Relaxed structures: LaZn

In LaZn, every La atom was replaced by Mn, Y or Er. Each began in the structure of LaZn, and the atoms and the lattice relaxed within its symmetry.

ErZn (Pm-3m), held on the lattice of LaZn, spin-polarized, relaxed in PBEsol (VASP):
{"group": "Pm-3m", "cell": {"a": 3.69}, "sites": [["Er", "1a", 0, 0, 0], ["Zn", "1b", 0.5, 0.5, 0.5]]}
